Relaxed structures: TiPd2Te4Se2

Sheets with different numbers of (0001) layers were taken from layered TiPd2Te4Se2, stacked as in the bulk. Each sheet stands free in vacuum, and its atoms and in-plane lattice relaxed.

A sheet of TiPd2Te4Se2 (P3m1), 1 layer, relaxed in PBE+D3(BJ) (VASP):
9
Lattice="3.845 0 0 -1.9225 3.3299 0 0 0 26.6439" pbc="T T F"
Te 1.923 1.11 6.467
Ti 0 0 8.138
Te 0 2.22 9.823
Te 1.923 1.11 12.499
Pd 0 0 13.938
Se 0 2.22 15.225
Te 1.923 1.11 17.478
Pd 0 0 18.883
Se 0 2.22 20.168

A sheet of TiPd2Te4Se2 (P3m1), 2 layers, relaxed in PBE+D3(BJ) (VASP):
18
Lattice="3.8475 0 0 -1.9237 3.332 0 0 0 42.7752" pbc="T T F"
Te 1.924 1.111 6.473
Ti 0 0 8.138
Te 0 2.221 9.823
Te 1.924 1.111 12.491
Pd 0 0 13.931
Se 0 2.221 15.224
Te 1.924 1.111 17.449
Pd 0 0 18.878
Se 0 2.221 20.142
Te 1.924 1.111 22.637
Ti 0 0 24.298
Te 0 2.221 25.964
Te 1.924 1.111 28.635
Pd 0 0 30.073
Se 0 2.221 31.357
Te 1.924 1.111 33.605
Pd 0 0 35.01
Se 0 2.221 36.293
